Relaxed structures from a DFT study of interstitial C in MgO (Fm-3m)

They can include metastable forms and reference structures, such as a clean host or a free molecule. Learned potentials proposed many of the starting structures, and made any amorphous part.

A periodic cell (CMg39O39, charge +2), relaxed in r2SCAN:
79
Lattice="-6.306 4.204 6.306 -6.306 -6.306 4.204 6.306 4.204 6.306" pbc="T T T"
O -2.097 -2.106 2.116
Mg -2.161 -0.038 2.109
O 0.019 0.038 2.103
Mg -4.172 -4.21 3.982
Mg -6.308 -6.293 4.209
Mg -2.081 -2.105 4.209
Mg -4.21 0.025 4.191
O -2.109 0.007 4.199
Mg -0.001 0.012 4.194
O -4.215 2.118 4.23
Mg -2.165 2.108 4.248
O 0.005 2.109 4.179
O -4.198 -2.157 4.255
Mg 2.141 2.107 4.428
O -3.68 -4.312 6.335
Mg -6.738 -4.168 6.294
C -4.837 -4.205 6.309
O -6.327 -2.103 6.302
O -2.095 -2.113 6.302
Mg -4.182 -1.881 6.299
Mg -6.321 0.028 6.299
O -4.198 0.05 6.299
Mg -2.073 0.026 6.296
O 0.008 0.02 6.289
O -6.299 2.122 6.328
Mg -4.204 2.099 6.304
O -2.098 2.114 6.314
Mg -0.014 2.11 6.332
O 0.013 4.197 6.301
Mg 2.097 4.217 6.328
O 4.196 4.209 6.315
O 2.106 2.109 6.357
O -8.415 -2.105 8.401
Mg -6.311 -2.106 8.401
O -4.198 -2.149 8.351
Mg -2.081 -2.108 8.405
Mg -8.381 -0.005 8.385
O -6.301 -0.015 8.39
Mg -4.206 0.006 8.406
O -2.102 -0.014 8.394
Mg -0.015 -0.005 8.381
Mg -6.316 2.072 8.415
O -4.198 2.052 8.413
Mg -2.07 2.075 8.414
O 0.01 2.081 8.422
Mg 2.103 2.103 8.405
Mg -4.157 3.978 8.412
O -2.07 4.195 8.411
Mg 0.036 4.164 8.415
O 2.094 4.178 8.424
Mg -8.387 -2.098 10.512
O -8.392 -0.004 10.517
Mg -6.27 -0.006 10.469
O -4.214 -0.016 10.483
Mg -2.167 -0.006 10.46
O -0.005 0.003 10.525
O -6.294 2.109 10.501
Mg -4.207 2.082 10.524
O -2.11 2.094 10.513
Mg -0.006 2.102 10.514
O -4.195 4.249 10.47
Mg -2.081 4.207 10.506
O 0.012 4.204 10.517
O -2.08 6.31 10.508
Mg 0.034 6.315 10.549
O -10.503 -2.059 10.555
Mg -8.095 0.01 12.609
O -6.212 0.001 12.609
Mg -4.232 0.002 12.613
O -2.266 0.001 12.612
Mg -6.273 2.142 12.604
O -4.218 2.129 12.598
Mg -2.174 2.158 12.606
Mg -4.202 4.205 12.614
O -2.101 4.221 12.601
Mg -2.073 6.316 12.638
O -6.294 2.112 14.716
Mg -4.207 2.09 14.693
O -4.199 4.201 14.664

A periodic cell (CMg39O39, charge +4), relaxed in r2SCAN:
79
Lattice="-6.306 4.204 6.306 -6.306 -6.306 4.204 6.306 4.204 6.306" pbc="T T T"
O -2.101 -2.107 2.098
Mg -2.15 -0.045 2.106
O -0.006 -0.031 2.104
O 0.244 2.329 3.966
Mg -4.216 -4.202 4.098
O -4.198 -2.113 4.173
Mg -2.053 -2.115 4.159
Mg 0.013 -0.108 4.192
Mg -4.211 0.041 4.164
O -2.064 0.037 4.195
O -4.225 2.112 4.209
Mg -2.216 2.114 4.192
Mg 2.339 1.867 4.422
Mg -6.539 -4.426 6.076
Mg -3.971 -1.877 6.083
O 0.017 0.052 6.25
O -2.057 -2.106 6.298
O -4.2 0.035 6.298
Mg -6.294 0.102 6.308
Mg -2.045 0.061 6.284
O -6.294 2.119 6.306
Mg -4.197 2.129 6.297
O -2.061 2.134 6.264
O 2.108 2.103 6.33
O -0.003 4.2 6.339
Mg 0.014 2.121 6.4
Mg -2.157 4.216 6.366
Mg 2.09 4.191 6.407
O -4.426 -3.986 6.536
O -6.062 -2.354 6.532
C -5.245 -3.164 7.35
O -4.428 -2.346 8.164
O -8.449 -2.106 8.402
Mg -1.993 -2.115 8.385
Mg -8.455 0.034 8.396
O -6.309 0.02 8.395
O -2.143 -0.042 8.367
Mg -0.007 -0.01 8.374
Mg -4.216 0.093 8.379
Mg -6.309 2.098 8.404
O -4.189 2.099 8.403
Mg -2.102 2.098 8.404
O -0.014 2.097 8.404
Mg 2.107 2.096 8.404
Mg -4.216 4.108 8.428
O -2.141 4.235 8.44
Mg -0.007 4.203 8.433
O 2.09 4.195 8.425
Mg -6.535 -1.892 8.626
O -4.22 -0.057 10.447
Mg -2.157 -0.022 10.44
Mg 0.013 2.072 10.409
O -2.141 -2.112 10.465
O -8.444 -0.001 10.546
Mg -6.3 0.029 10.55
O -0.004 -0.009 10.466
O -6.294 2.076 10.5
Mg -4.199 2.067 10.51
O -2.061 2.06 10.544
Mg -2.045 4.133 10.524
O -4.199 4.157 10.512
O -2.055 6.299 10.511
Mg 0.027 6.299 10.509
O -10.526 -2.056 10.562
O 0.018 4.141 10.557
Mg -8.299 0.002 12.626
O -6.287 -0.016 12.621
Mg -4.231 -0.01 12.604
O -2.146 -0.008 12.607
Mg -6.28 2.099 12.602
O -4.226 2.083 12.599
Mg -2.219 2.079 12.614
Mg -4.211 4.152 12.646
O -2.064 4.156 12.613
Mg -2.053 6.309 12.65
Mg 0.006 8.369 12.562
O -6.287 2.107 14.695
Mg -4.231 2.102 14.714
O -4.215 4.203 14.691

A periodic cell (CMg39O39, atomic moments summing to 1.3 μB), relaxed in r2SCAN:
79
Lattice="-6.306 4.204 6.306 -6.306 -6.306 4.204 6.306 4.204 6.306" pbc="T T T"
O -2.123 -2.158 2.126
O -0.012 -0.012 2.12
Mg -2.148 -0.191 2.154
Mg -4.199 -4.226 4.186
O -4.213 -2.13 4.219
Mg -2.121 -2.143 4.248
Mg -4.232 -0.026 4.226
Mg -0.029 -0.015 4.218
O -0.012 2.09 4.22
Mg 2.097 2.091 4.237
O -2.124 -0.088 4.294
O -4.297 2.078 4.292
Mg -2.151 2.057 4.403
Mg -6.149 -4.221 6.321
O -4.18 -4.221 6.324
Mg -4.201 -2.092 6.319
O -2.117 -2.136 6.335
O -6.232 -2.03 6.339
Mg -6.298 0.005 6.316
O -4.207 0.003 6.333
Mg -2.119 -0.04 6.34
O -0.012 -0.014 6.317
O -6.342 2.096 6.343
Mg -4.249 2.091 6.344
Mg -0.001 2.09 6.328
O 2.088 2.085 6.322
O -4.21 4.183 6.323
Mg -2.118 4.207 6.323
O -0.024 4.188 6.313
Mg 2.08 4.187 6.335
O 4.183 4.19 6.322
Mg 6.291 4.206 6.318
O -2.116 2.092 6.36
O -8.421 -2.116 8.418
Mg -6.317 -2.117 8.409
O -4.209 -2.119 8.433
Mg -2.118 -2.143 8.412
Mg -8.419 -0.012 8.427
O -6.323 -0.009 8.426
Mg -4.238 -0.019 8.409
O -2.12 -0.028 8.38
Mg 0.016 -0.026 8.396
Mg -6.316 2.08 8.431
O -4.233 2.084 8.418
Mg -2.122 2.107 8.403
O -0.027 2.069 8.408
Mg 2.056 2.059 8.431
O 2.016 4.119 8.429
Mg -4.206 4.174 8.423
O -2.12 4.207 8.399
Mg -0.041 4.155 8.426
Mg -2.123 -0.024 10.338
O 0.084 -0.038 10.42
O -2.138 2.181 10.423
O -8.422 -0.016 10.518
Mg -6.331 -0.021 10.508
O -4.219 -0.02 10.521
O -6.319 2.077 10.526
Mg -4.208 2.088 10.521
Mg -0.027 2.069 10.533
O -4.229 4.203 10.521
Mg -2.119 4.208 10.494
O -0.027 4.194 10.524
O -2.122 6.288 10.529
Mg -0.042 6.288 10.553
O -1.62 0.469 12.103
Mg -8.427 -0.018 12.623
O -6.368 -0.021 12.622
Mg -6.331 2.095 12.621
O -4.221 2.086 12.618
Mg -2.118 2.25 12.622
Mg -4.23 4.198 12.614
O -2.117 4.224 12.619
Mg -2.121 6.286 12.623
Mg -4.401 -0.047 12.66
C -2.363 -0.252 12.886
O -6.33 2.076 14.713
Mg -4.222 2.067 14.724
O -4.194 4.177 14.696

A periodic cell (CMg39O39, charge -2), relaxed in r2SCAN:
79
Lattice="-6.306 4.204 6.306 -6.306 -6.306 4.204 6.306 4.204 6.306" pbc="T T T"
O -2.137 -2.063 2.069
O -0.088 -0.058 2.115
Mg -2.125 0.011 2.113
O -4.216 -2.022 4.137
Mg -4.324 -4.087 4.16
Mg -2.103 -2.086 4.199
Mg -4.211 0.009 4.205
O -2.119 0.021 4.214
Mg -0.018 0.046 4.221
O -4.218 2.064 4.174
Mg -2.139 2.145 4.258
O -0.096 2.142 4.296
Mg 2.074 2.128 4.251
O -4.358 4.016 6.131
Mg -6.357 -4.179 6.334
Mg -4.234 -2.06 6.327
O -6.398 -2.024 6.342
O -2.052 -2.015 6.31
Mg -6.328 0.013 6.321
O -4.209 0.013 6.315
Mg -2.113 0.026 6.312
O -0.013 0.034 6.322
O -6.342 2.076 6.329
Mg -4.23 2.085 6.317
O -2.143 2.104 6.346
O 2.081 2.127 6.317
Mg -0.058 2.153 6.34
Mg 6.287 4.203 6.307
C -4.309 -4.11 6.404
O -8.45 -2.078 8.425
Mg -6.351 -2.077 8.449
Mg -2.143 -2.082 8.419
Mg -8.413 0.018 8.393
O -6.282 0.024 8.383
Mg -4.225 0.023 8.425
O -2.138 0.017 8.416
Mg -0.034 0.003 8.399
Mg -6.345 2.095 8.424
O -4.23 2.1 8.445
Mg -2.104 2.088 8.441
O 0.025 2.072 8.418
Mg 2.089 2.123 8.394
Mg 0.003 4.2 8.438
O 2.087 4.227 8.399
O -4.24 -2.015 8.495
Mg -4.319 4.163 8.526
O -1.93 4.018 8.566
O -8.231 0.153 10.322
O -0.089 0.006 10.447
O -6.326 -2.07 10.549
Mg -4.234 -2.074 10.527
O -2.13 -2.079 10.519
Mg -6.301 0.025 10.51
O -4.219 0.029 10.545
Mg -2.125 0.008 10.524
Mg -4.212 2.108 10.55
Mg -0.023 2.115 10.541
O -6.284 2.151 10.528
Mg -2.104 4.205 10.531
Mg 0.008 6.316 10.546
O -2.124 2.074 10.569
O -4.215 4.152 10.602
O 0.022 4.213 10.556
O -2.044 6.322 10.592
Mg -8.567 -1.947 10.667
O -9.735 -0.77 11.835
O -6.308 0.026 12.637
Mg -4.221 0.007 12.63
O -2.13 0.006 12.635
Mg -6.311 2.137 12.613
O -4.224 2.103 12.647
Mg -2.13 2.119 12.643
Mg -4.227 4.223 12.634
O -2.139 4.224 12.63
Mg -2.112 6.326 12.624
Mg -8.369 0.12 12.732
O -6.356 2.116 14.687
Mg -4.234 2.097 14.711
O -4.232 4.219 14.707

A periodic cell (CMg39O39, charge -1, atomic moments summing to 0.6 μB), relaxed in r2SCAN:
79
Lattice="-6.306 4.204 6.306 -6.306 -6.306 4.204 6.306 4.204 6.306" pbc="T T T"
Mg -0.007 -0.004 0.01
O -2.126 -2.13 2.129
Mg -2.182 -0.106 2.13
O 0.001 -0.025 2.119
Mg -4.197 -4.231 4.198
O -4.223 -2.138 4.235
Mg -2.126 -2.125 4.242
Mg -4.244 -0.039 4.229
Mg -0.037 -0.008 4.217
Mg 2.1 2.088 4.244
O -2.133 -0.081 4.283
O -4.293 2.066 4.282
Mg -2.13 2.087 4.331
O 0.039 2.095 4.273
O -4.192 -4.223 6.333
Mg -4.203 -2.101 6.327
O -2.114 -2.137 6.334
Mg -6.307 0.002 6.323
O -4.201 0.006 6.332
Mg -2.12 -0.03 6.327
O -0.02 -0.022 6.321
O -6.342 2.09 6.339
Mg -4.239 2.088 6.33
O -2.113 2.089 6.342
Mg -0.004 2.084 6.335
O 2.093 2.075 6.336
O 4.188 4.137 6.274
O -4.198 4.169 6.322
Mg -2.113 4.209 6.326
O -0.02 4.188 6.327
Mg 2.073 4.17 6.346
Mg -6.208 -4.237 6.387
O -6.199 -1.998 6.401
Mg -2.114 -2.153 8.403
Mg -6.311 -2.108 8.432
O -4.199 -2.121 8.445
Mg -8.421 0.008 8.438
O -6.332 0.012 8.435
Mg -4.25 -0.017 8.4
O -2.131 -0.039 8.381
Mg 0.004 -0.036 8.401
Mg -6.321 2.094 8.433
O -4.24 2.085 8.401
Mg -2.128 2.097 8.399
O -0.043 2.053 8.411
Mg -0.048 4.143 8.445
O 1.985 4.088 8.442
Mg -4.209 4.176 8.422
O -2.122 4.222 8.385
O -8.416 -2.05 8.479
Mg 2.043 2.053 8.45
Mg -2.214 -0.124 10.367
O 0.136 -0.089 10.383
O -2.188 2.236 10.371
O -8.42 0.004 10.533
Mg -6.328 -0.014 10.518
O -4.262 -0.022 10.481
O -6.322 2.087 10.531
Mg -4.204 2.093 10.518
O -4.241 4.209 10.524
Mg -2.126 4.204 10.502
O -0.036 4.184 10.537
O -2.12 6.275 10.52
Mg -0.032 6.279 10.542
Mg -0.106 1.999 10.59
O -1.517 0.603 11.906
Mg -4.311 -0.081 12.645
Mg -8.422 -0.019 12.622
O -6.341 -0.027 12.624
Mg -6.317 2.083 12.621
O -4.231 2.099 12.621
Mg -4.229 4.194 12.615
O -2.119 4.215 12.629
Mg -2.121 6.282 12.63
Mg -2.141 2.197 12.713
C -2.257 -0.156 12.814
O -6.325 2.06 14.701
Mg -4.218 2.063 14.727
O -4.19 4.18 14.691

A periodic cell (CMg39O39, charge +1, atomic moments summing to 0.7 μB), relaxed in r2SCAN:
79
Lattice="-6.306 4.204 6.306 -6.306 -6.306 4.204 6.306 4.204 6.306" pbc="T T T"
Mg -0.006 0.004 0.007
O -2.111 -2.11 2.113
Mg -2.13 -0.029 2.106
O -0.006 0 2.104
Mg -4.194 -4.218 4.033
O -4.203 -2.109 4.212
Mg -2.098 -2.104 4.213
Mg -4.209 0.034 4.179
O -2.11 0.006 4.203
Mg -0.002 0.002 4.192
O -4.209 2.113 4.209
Mg -2.134 2.111 4.228
O 0.008 2.105 4.187
Mg 2.119 2.089 4.374
Mg -6.588 -4.195 6.299
C -4.595 -3.824 6.294
O -2.097 -2.099 6.303
O -6.406 -2.007 6.304
Mg -4.213 -1.83 6.296
Mg -6.351 0.039 6.3
Mg -2.074 0.027 6.298
O 0.006 0.012 6.295
O -4.202 0.084 6.298
O -6.309 2.118 6.318
Mg -4.203 2.107 6.295
O -2.095 2.103 6.304
Mg -0.009 2.11 6.32
O 2.1 2.111 6.339
O -4.204 4.209 6.322
Mg -2.085 4.199 6.322
O -8.421 -2.102 8.415
Mg -6.318 -2.099 8.384
O -4.204 -2.114 8.389
Mg -2.096 -2.105 8.399
Mg -8.396 -0.006 8.395
O -6.309 0.001 8.403
Mg -4.21 0.01 8.419
O -2.103 -0.011 8.397
Mg -0.01 -0.005 8.391
O -4.207 2.037 8.414
Mg -6.334 2.081 8.415
Mg -2.065 2.075 8.413
O 0.024 2.071 8.417
Mg 2.102 2.103 8.402
Mg -4.214 3.966 8.413
O -2.015 4.122 8.406
Mg 0.029 4.163 8.412
O 2.101 4.193 8.411
O -6.292 -2.104 10.5
Mg -4.209 -2.089 10.523
O -2.11 -2.1 10.511
O -8.408 -0.002 10.521
Mg -6.287 -0.007 10.482
O -4.21 -0.01 10.5
Mg -2.138 -0.004 10.482
O -0.002 -0.003 10.514
O -6.303 2.1 10.51
Mg -4.205 2.081 10.531
O -2.114 2.087 10.509
Mg -0.01 2.107 10.531
O -4.207 4.2 10.506
Mg -2.092 4.197 10.492
O 0.011 4.217 10.51
O -2.09 6.312 10.508
Mg 0.02 6.314 10.535
Mg -8.161 0.013 12.611
O -6.233 0.004 12.608
Mg -4.212 0.001 12.611
O -2.195 -0.003 12.613
Mg -6.281 2.132 12.607
O -4.21 2.111 12.611
Mg -2.142 2.149 12.608
Mg -4.205 4.199 12.614
O -2.129 4.237 12.604
Mg -2.091 6.315 12.625
O -10.026 -0.473 12.673
O -6.3 2.107 14.712
Mg -4.204 2.087 14.703
O -4.203 4.195 14.679

A periodic cell (CMg39O39, charge +3, atomic moments summing to 0.5 μB), relaxed in r2SCAN:
79
Lattice="-6.306 4.204 6.306 -6.306 -6.306 4.204 6.306 4.204 6.306" pbc="T T T"
O -2.101 -2.107 2.098
Mg -2.149 -0.046 2.105
O -0.005 -0.035 2.104
O 0.237 2.329 3.971
Mg -4.215 -4.205 4.103
O -4.197 -2.114 4.169
Mg -2.053 -2.115 4.159
Mg 0.012 -0.102 4.195
Mg -4.21 0.039 4.161
O -2.07 0.03 4.194
O -4.22 2.109 4.207
Mg -2.207 2.112 4.194
Mg 2.339 1.869 4.422
Mg -6.541 -4.429 6.076
Mg -3.969 -1.88 6.081
O -2.051 -2.104 6.297
O -4.197 0.037 6.295
O 0.018 0.047 6.259
Mg -6.294 0.092 6.306
Mg -2.044 0.061 6.284
O -6.294 2.113 6.305
Mg -4.197 2.125 6.297
O -2.066 2.133 6.269
O 2.109 2.103 6.334
O -0.005 4.206 6.342
Mg 0.012 2.121 6.394
Mg -2.158 4.216 6.367
Mg 2.091 4.194 6.399
O -4.43 -3.985 6.536
O -6.068 -2.347 6.529
C -5.249 -3.162 7.351
O -4.431 -2.339 8.166
O -8.457 -2.104 8.405
Mg -1.997 -2.114 8.387
Mg -8.455 0.035 8.396
O -6.31 0.024 8.397
O -2.137 -0.038 8.367
Mg -0.005 -0.011 8.377
Mg -4.214 0.089 8.379
Mg -6.308 2.097 8.404
O -4.192 2.097 8.404
Mg -2.101 2.098 8.404
O -0.011 2.097 8.403
Mg 2.106 2.096 8.404
Mg -4.214 4.107 8.427
O -2.136 4.232 8.44
Mg -0.005 4.205 8.431
O 2.091 4.196 8.42
Mg -6.538 -1.889 8.627
Mg -2.159 -0.023 10.439
Mg 0.012 2.072 10.413
O -2.135 -2.112 10.47
O -8.441 0 10.541
Mg -6.3 0.033 10.549
O -4.221 -0.049 10.454
O -0.006 -0.013 10.464
O -6.294 2.081 10.502
Mg -4.198 2.07 10.511
O -2.066 2.06 10.538
Mg -2.045 4.132 10.523
O 0.018 4.147 10.549
O -4.197 4.156 10.513
O -2.051 6.297 10.511
Mg 0.029 6.296 10.508
O -10.527 -2.064 10.556
Mg -8.303 0.002 12.624
O -6.289 -0.011 12.62
Mg -4.232 -0.008 12.604
O -2.152 -0.01 12.605
Mg -6.277 2.101 12.605
O -4.22 2.084 12.601
Mg -2.208 2.081 12.613
Mg -4.21 4.154 12.646
O -2.07 4.164 12.613
Mg -2.053 6.309 12.649
Mg 0.006 8.365 12.564
O -6.289 2.103 14.697
Mg -4.232 2.1 14.714
O -4.215 4.201 14.693

A periodic cell (CMg39O39, charge +1, atomic moments summing to 0.7 μB), relaxed in r2SCAN:
79
Lattice="-6.306 4.204 6.306 -6.306 -6.306 4.204 6.306 4.204 6.306" pbc="T T T"
Mg -0.014 -0.001 0.012
O -2.123 -2.166 2.122
Mg -2.164 -0.215 2.12
O -0.052 0.019 2.119
Mg -4.197 -4.228 4.186
O -4.212 -2.126 4.216
Mg -2.12 -2.145 4.237
Mg -4.231 -0.019 4.221
O -2.121 -0.042 4.237
Mg -0.02 -0.012 4.212
O -0.012 2.092 4.219
Mg 2.104 2.089 4.24
O -4.264 2.083 4.26
Mg -2.117 2.084 4.483
Mg -6.111 -4.202 6.326
O -4.166 -4.22 6.323
O -6.28 -2.076 6.327
Mg -4.198 -2.091 6.314
O -2.116 -2.123 6.314
Mg -6.298 0.009 6.313
O -4.213 0 6.317
Mg -2.116 -0.04 6.33
O -0.008 -0.018 6.308
O -6.335 2.102 6.339
Mg 0.012 2.088 6.343
O 2.091 2.088 6.324
O -4.212 4.183 6.329
Mg -2.117 4.214 6.345
O -0.022 4.186 6.319
Mg 2.077 4.185 6.318
O 4.181 4.207 6.334
Mg -4.251 2.094 6.352
O -2.114 2.091 6.397
C -8.657 -4.369 6.682
O -8.417 -2.126 8.415
Mg -6.314 -2.118 8.42
O -4.212 -2.117 8.422
Mg -2.119 -2.144 8.395
Mg -8.422 -0.012 8.428
O -6.325 -0.017 8.418
Mg -4.247 -0.02 8.397
O -2.122 -0.027 8.352
Mg 0.015 -0.029 8.392
Mg -6.317 2.078 8.431
O -4.233 2.084 8.43
Mg -2.12 2.107 8.417
O -0.021 2.069 8.42
Mg 2.061 2.053 8.427
O 2.042 4.142 8.42
Mg -4.205 4.173 8.428
O -2.122 4.196 8.42
Mg -0.047 4.154 8.425
Mg -2.135 -0.034 10.273
O -8.423 -0.022 10.515
Mg -6.34 -0.021 10.5
O -4.211 -0.024 10.53
O 0.044 -0.026 10.465
O -6.321 2.081 10.523
Mg -4.216 2.082 10.525
O -2.122 2.133 10.48
Mg -0.007 2.084 10.517
O -4.224 4.193 10.524
Mg -2.117 4.212 10.499
O -0.022 4.195 10.523
O -2.121 6.296 10.53
Mg -0.042 6.293 10.55
O -1.693 0.357 12.094
Mg -4.442 -0.07 12.628
Mg -8.427 -0.016 12.623
O -6.384 -0.021 12.62
O -4.185 2.041 12.621
Mg -6.335 2.095 12.617
Mg -2.093 2.287 12.62
Mg -4.227 4.2 12.614
O -2.115 4.237 12.618
Mg -2.119 6.288 12.617
O -6.329 2.081 14.713
Mg -4.219 2.066 14.723
O -4.205 4.169 14.7

A periodic cell (CMg39O39, charge -2), relaxed in r2SCAN:
79
Lattice="-6.306 4.204 6.306 -6.306 -6.306 4.204 6.306 4.204 6.306" pbc="T T T"
O -2.113 -2.103 2.13
Mg -2.156 0.002 2.149
O 0.036 -0.041 2.165
Mg -4.11 -4.231 4.19
O -4.193 -2.125 4.247
Mg -2.127 -2.109 4.237
Mg -4.253 -0.04 4.221
O -2.141 -0.087 4.318
Mg -0.053 -0.023 4.253
O -4.279 2.084 4.27
Mg -2.145 2.095 4.252
O 0.066 2.091 4.346
Mg 2.126 2.093 4.279
Mg -4.222 -2.11 6.323
Mg -6.333 -0.019 6.299
O -4.236 0.002 6.332
Mg -2.152 -0.014 6.332
O -0.045 -0.01 6.318
O -6.342 2.107 6.339
Mg -4.252 2.11 6.325
O -2.131 2.085 6.335
Mg -0.023 2.089 6.347
O 2.095 2.083 6.34
O -4.172 4.164 6.344
Mg -2.113 4.186 6.338
O -0.034 4.188 6.34
O 4.142 4.155 6.274
O -4.19 -4.223 6.366
O -2.128 -2.132 6.351
O -6.246 -2.039 6.409
Mg 2.048 4.168 6.364
Mg -6.199 -4.255 6.593
Mg 0.012 -0.03 8.323
Mg -6.343 -2.098 8.448
O -4.222 -2.115 8.441
Mg -2.12 -2.13 8.427
Mg -8.406 -0.005 8.394
O -6.35 0.016 8.419
Mg -4.292 -0.01 8.383
O -2.168 -0.024 8.398
Mg -6.333 2.114 8.422
O -4.242 2.086 8.415
Mg -2.136 2.089 8.42
O -0.06 2.073 8.393
O 1.985 4.097 8.446
Mg -4.212 4.178 8.427
O -2.124 4.204 8.42
O -8.415 -2.04 8.52
Mg 2.054 2.053 8.458
Mg -0.037 4.15 8.466
O 0.379 -0.073 10.135
Mg -2.41 -0.056 10.405
O -4.362 -0.018 10.44
O -2.218 2.162 10.444
Mg -6.356 -0.014 10.53
O -6.347 2.09 10.535
Mg -4.257 2.108 10.539
O -4.236 4.21 10.531
Mg -2.112 4.173 10.525
O -0.04 4.192 10.538
O -2.121 6.279 10.536
Mg -0.043 -1.944 10.554
O -8.402 0.006 10.553
Mg -0.112 1.798 10.615
Mg -0.027 6.302 10.555
O -1.164 0.185 11.666
O -6.348 -0.024 12.635
Mg -4.268 -0.007 12.649
Mg -2.126 2.043 12.63
Mg -6.342 2.082 12.631
O -4.323 2.163 12.615
Mg -4.202 4.193 12.61
O -2.101 4.187 12.601
Mg -2.111 6.305 12.647
Mg -8.422 -0.018 12.653
C -2.229 -0.02 12.726
O -4.104 4.203 14.618
O -6.346 2.058 14.689
Mg -4.216 2.108 14.724

A periodic cell (CMg80O80, charge +2), relaxed in r2SCAN:
161
Lattice="-4.204 8.408 8.408 -8.408 8.408 -4.204 -4.204 -8.408 8.408" pbc="T T T"
O -6.309 6.246 -2.101
Mg -8.432 6.267 -2.102
O -8.399 8.441 -2.102
Mg -0.009 0.002 0.002
O -4.239 2.102 -0.012
Mg -2.189 2.102 -0.044
Mg -8.414 4.201 -0.006
O -6.321 4.201 0.005
Mg -4.23 4.204 -0.001
O -8.409 6.316 -0.009
Mg -6.314 6.276 0.021
Mg -8.418 8.409 0
O -10.51 2.102 2.047
O -4.24 -0.017 2.102
Mg -2.186 -0.039 2.1
Mg -8.385 2.101 2.07
O -6.323 2.102 2.102
Mg -4.273 2.103 2.095
O -2.281 2.103 2.101
Mg -10.512 4.223 2.069
O -8.423 4.202 2.108
Mg -6.322 4.212 2.105
O -4.242 4.222 2.104
O -10.508 6.3 2.105
Mg -8.414 6.309 2.103
O -6.321 6.315 2.102
Mg -10.512 8.405 2.101
O -8.406 8.416 2.095
Mg -6.312 8.39 2.135
O -10.51 10.51 2.099
Mg -8.435 10.51 2.141
Mg -10.513 12.616 2.102
Mg -10.486 2.099 3.976
Mg -6.307 -2.107 4.208
O -4.207 -2.107 4.204
Mg -2.109 -2.102 4.202
O -10.508 0.041 4.248
Mg -8.394 -0.007 4.204
O -6.31 -0.002 4.212
Mg -4.218 -0.009 4.206
O -2.108 0.009 4.19
O -8.407 2.101 4.219
Mg -6.275 2.101 4.179
O -4.223 2.102 4.21
Mg -2.181 2.103 4.244
Mg -8.397 4.207 4.206
O -6.313 4.204 4.215
Mg -4.219 4.213 4.208
O -2.112 4.197 4.192
O -12.606 6.297 4.212
Mg -10.512 6.34 4.187
O -8.419 6.303 4.212
Mg -6.31 6.31 4.209
O -4.21 6.311 4.207
Mg -12.606 8.41 4.205
O -10.509 8.414 4.199
Mg -8.412 8.412 4.212
O -6.311 8.405 4.215
O -12.601 10.51 4.211
Mg -10.515 10.51 4.21
O -8.414 10.51 4.211
Mg -12.606 12.611 4.206
O -10.509 12.606 4.198
O -12.606 14.726 4.215
O -10.513 4.153 4.257
Mg -6.308 -4.206 6.307
O -4.197 -4.214 6.318
Mg -8.378 -2.141 6.308
O -6.298 -2.114 6.313
Mg -4.2 -2.11 6.307
Mg -10.476 -0.236 6.308
O -8.392 -0.007 6.308
Mg -6.261 -0.038 6.311
O -4.19 -0.013 6.306
O -9.992 2.013 6.332
Mg -13.052 2.129 6.297
C -11.145 2.107 6.308
Mg -8.094 2.106 6.31
O -6.205 2.102 6.312
Mg -4.184 2.102 6.319
O -12.633 4.203 6.306
O -8.41 4.19 6.308
Mg -6.261 4.24 6.312
O -4.192 4.217 6.309
Mg -10.494 4.435 6.307
Mg -12.643 6.345 6.306
Mg -8.383 6.34 6.309
O -6.302 6.314 6.314
Mg -4.201 6.314 6.308
O -10.514 6.364 6.307
O -12.622 8.414 6.303
Mg -10.516 8.429 6.306
O -8.409 8.415 6.311
Mg -6.309 8.409 6.308
Mg -12.61 10.51 6.31
O -10.518 10.51 6.304
Mg -8.427 10.51 6.299
O -12.621 12.606 6.303
Mg -10.516 12.591 6.306
O -8.408 12.604 6.311
O -4.212 -6.304 8.423
O -6.319 -4.213 8.419
Mg -4.217 -4.2 8.409
O -8.421 -2.098 8.405
Mg -6.31 -2.103 8.409
O -10.51 0.04 8.369
Mg -8.393 -0.005 8.411
O -6.302 0.001 8.406
O -12.613 2.104 8.386
O -8.4 2.101 8.405
Mg -6.26 2.101 8.443
Mg -12.627 4.208 8.409
O -10.515 4.154 8.359
Mg -8.396 4.206 8.409
O -6.304 4.203 8.405
O -12.614 6.298 8.402
Mg -10.519 6.338 8.427
O -8.422 6.3 8.403
Mg -6.309 6.308 8.409
Mg -12.619 8.411 8.402
O -10.525 8.412 8.413
Mg -8.433 8.408 8.406
O -6.316 8.419 8.421
O -12.617 10.51 8.403
Mg -10.524 10.51 8.399
Mg -10.483 2.099 8.64
Mg -6.396 -4.151 10.508
Mg -8.428 -2.09 10.513
O -6.321 -2.097 10.507
O -8.422 0.007 10.505
Mg -6.311 0.001 10.512
Mg -8.383 2.102 10.543
O -6.307 2.102 10.511
O -12.61 4.195 10.503
Mg -10.517 4.221 10.544
O -8.422 4.198 10.503
Mg -6.31 4.204 10.51
O -14.713 6.31 10.512
Mg -12.618 6.303 10.51
O -10.524 6.294 10.506
Mg -8.426 6.296 10.511
O -6.314 6.308 10.506
Mg -14.714 8.388 10.48
O -12.625 8.41 10.514
Mg -10.524 8.4 10.511
O -10.516 2.102 10.568
Mg -6.316 -2.099 12.611
Mg -8.412 -0.001 12.613
O -6.311 -0.004 12.605
Mg -10.518 2.102 12.63
O -8.411 2.102 12.613
Mg -6.304 2.102 12.596
Mg -12.616 4.2 12.619
O -10.514 4.205 12.622
Mg -8.412 4.206 12.613
O -6.31 4.21 12.603
Mg -14.714 6.273 12.593
O -12.62 6.306 12.617
O -8.402 0.01 14.726
O -10.515 2.102 14.719
Mg -8.431 2.102 14.681
